Relaxed structures: Nb2BAs

In Nb2BAs, every As atom was replaced by P or Sb. Each began in the structure of Nb2BAs, and the atoms and the lattice relaxed within its symmetry.

Nb2BAs (P63/mmc), relaxed in LDA (Quantum ESPRESSO):
{"group": "P6_3/mmc", "cell": {"a": 3.33, "c": 11.925}, "sites": [["As", "2c", "1/3", "2/3", 0.25], ["B", "2a", 0, 0, 0], ["Nb", "4f", "1/3", "2/3", 0.6005]]}

Nb2BAs (P63/mmc), relaxed in MS-PBEl (VASP):
{"group": "P6_3/mmc", "cell": {"a": 3.364, "c": 12.04}, "sites": [["As", "2c", "1/3", "2/3", 0.25], ["B", "2a", 0, 0, 0], ["Nb", "4f", "1/3", "2/3", 0.6005]]}

Nb2BAs (P63/mmc), relaxed in HISS (our DFT code):
{"group": "P6_3/mmc", "cell": {"a": 3.357, "c": 11.902}, "sites": [["As", "2c", "1/3", "2/3", 0.25], ["B", "2a", 0, 0, 0], ["Nb", "4f", "1/3", "2/3", 0.6007]]}

Nb2BP (P63/mmc), relaxed in r2SCAN (our DFT code):
{"group": "P6_3/mmc", "cell": {"a": 3.348, "c": 11.683}, "sites": [["B", "2a", 0, 0, 0], ["Nb", "4f", "1/3", "2/3", 0.6055], ["P", "2c", "1/3", "2/3", 0.25]]}

Nb2BP (P63/mmc), relaxed in LDA (Quantum ESPRESSO):
{"group": "P6_3/mmc", "cell": {"a": 3.292, "c": 11.594}, "sites": [["B", "2a", 0, 0, 0], ["Nb", "4f", "1/3", "2/3", 0.6057], ["P", "2c", "1/3", "2/3", 0.25]]}

Nb2BP (P63/mmc), relaxed in r2SCAN+SOC (our DFT code):
{"group": "P6_3/mmc", "cell": {"a": 3.348, "c": 11.684}, "sites": [["B", "2a", 0, 0, 0], ["Nb", "4f", "1/3", "2/3", 0.6055], ["P", "2c", "1/3", "2/3", 0.25]]}

Nb2BP (P63/mmc), relaxed in MS-PBEl (VASP):
{"group": "P6_3/mmc", "cell": {"a": 3.334, "c": 11.702}, "sites": [["B", "2a", 0, 0, 0], ["Nb", "4f", "1/3", "2/3", 0.6054], ["P", "2c", "1/3", "2/3", 0.25]]}

Nb2BP (P63/mmc), relaxed in HSE06 (our DFT code):
{"group": "P6_3/mmc", "cell": {"a": 3.325, "c": 11.633}, "sites": [["B", "2a", 0, 0, 0], ["Nb", "4f", "1/3", "2/3", 0.6054], ["P", "2c", "1/3", "2/3", 0.25]]}

Nb2BP (P63/mmc), relaxed in HISS (our DFT code):
{"group": "P6_3/mmc", "cell": {"a": 3.318, "c": 11.595}, "sites": [["B", "2a", 0, 0, 0], ["Nb", "4f", "1/3", "2/3", 0.6053], ["P", "2c", "1/3", "2/3", 0.25]]}

Nb2BSb (P63/mmc), relaxed in r2SCAN (our DFT code):
{"group": "P6_3/mmc", "cell": {"a": 3.436, "c": 12.913}, "sites": [["B", "2a", 0, 0, 0], ["Nb", "4f", "1/3", "2/3", 0.5903], ["Sb", "2c", "1/3", "2/3", 0.25]]}

Nb2BSb (P63/mmc), relaxed in PBEsol (our DFT code):
{"group": "P6_3/mmc", "cell": {"a": 3.395, "c": 12.908}, "sites": [["B", "2a", 0, 0, 0], ["Nb", "4f", "1/3", "2/3", 0.5903], ["Sb", "2c", "1/3", "2/3", 0.25]]}

Nb2BSb (P63/mmc), relaxed in LDA (Quantum ESPRESSO):
{"group": "P6_3/mmc", "cell": {"a": 3.378, "c": 12.808}, "sites": [["B", "2a", 0, 0, 0], ["Nb", "4f", "1/3", "2/3", 0.5904], ["Sb", "2c", "1/3", "2/3", 0.25]]}

Nb2BSb (P63/mmc), relaxed in r2SCAN+SOC (our DFT code):
{"group": "P6_3/mmc", "cell": {"a": 3.437, "c": 12.909}, "sites": [["B", "2a", 0, 0, 0], ["Nb", "4f", "1/3", "2/3", 0.5903], ["Sb", "2c", "1/3", "2/3", 0.25]]}

Nb2BSb (P63/mmc), relaxed in MS-PBEl (VASP):
{"group": "P6_3/mmc", "cell": {"a": 3.412, "c": 12.945}, "sites": [["B", "2a", 0, 0, 0], ["Nb", "4f", "1/3", "2/3", 0.5903], ["Sb", "2c", "1/3", "2/3", 0.25]]}

Nb2BSb (P63/mmc), relaxed in HSE06 (our DFT code):
{"group": "P6_3/mmc", "cell": {"a": 3.415, "c": 12.821}, "sites": [["B", "2a", 0, 0, 0], ["Nb", "4f", "1/3", "2/3", 0.5908], ["Sb", "2c", "1/3", "2/3", 0.25]]}

Nb2BSb (P63/mmc), relaxed in HISS (our DFT code):
{"group": "P6_3/mmc", "cell": {"a": 3.41, "c": 12.761}, "sites": [["B", "2a", 0, 0, 0], ["Nb", "4f", "1/3", "2/3", 0.5909], ["Sb", "2c", "1/3", "2/3", 0.25]]}

Nb2BSb (P63/mmc), held on the lattice of Nb2BAs, relaxed in r2SCAN (our DFT code):
{"group": "P6_3/mmc", "cell": {"a": 3.387, "c": 12.004}, "sites": [["B", "2a", 0, 0, 0], ["Nb", "4f", "1/3", "2/3", 0.5927], ["Sb", "2c", "1/3", "2/3", 0.25]]}

Nb2BSb (P63/mmc), held on the lattice of Nb2BAs, relaxed in PBEsol (our DFT code):
{"group": "P6_3/mmc", "cell": {"a": 3.347, "c": 11.992}, "sites": [["B", "2a", 0, 0, 0], ["Nb", "4f", "1/3", "2/3", 0.5927], ["Sb", "2c", "1/3", "2/3", 0.25]]}

Nb2BSb (P63/mmc), held on the lattice of Nb2BAs, relaxed in LDA (Quantum ESPRESSO):
{"group": "P6_3/mmc", "cell": {"a": 3.33, "c": 11.925}, "sites": [["B", "2a", 0, 0, 0], ["Nb", "4f", "1/3", "2/3", 0.5927], ["Sb", "2c", "1/3", "2/3", 0.25]]}

Nb2BSb (P63/mmc), held on the lattice of Nb2BAs, relaxed in r2SCAN+SOC (our DFT code):
{"group": "P6_3/mmc", "cell": {"a": 3.387, "c": 12.004}, "sites": [["B", "2a", 0, 0, 0], ["Nb", "4f", "1/3", "2/3", 0.5927], ["Sb", "2c", "1/3", "2/3", 0.25]]}

Nb2BSb (P63/mmc), held on the lattice of Nb2BAs, relaxed in MS-PBEl (VASP):
{"group": "P6_3/mmc", "cell": {"a": 3.364, "c": 12.04}, "sites": [["B", "2a", 0, 0, 0], ["Nb", "4f", "1/3", "2/3", 0.5927], ["Sb", "2c", "1/3", "2/3", 0.25]]}

Nb2BSb (P63/mmc), held on the lattice of Nb2BAs, relaxed in HSE06 (our DFT code):
{"group": "P6_3/mmc", "cell": {"a": 3.363, "c": 11.95}, "sites": [["B", "2a", 0, 0, 0], ["Nb", "4f", "1/3", "2/3", 0.5929], ["Sb", "2c", "1/3", "2/3", 0.25]]}

Nb2BSb (P63/mmc), held on the lattice of Nb2BAs, relaxed in HISS (our DFT code):
{"group": "P6_3/mmc", "cell": {"a": 3.358, "c": 11.898}, "sites": [["B", "2a", 0, 0, 0], ["Nb", "4f", "1/3", "2/3", 0.593], ["Sb", "2c", "1/3", "2/3", 0.25]]}
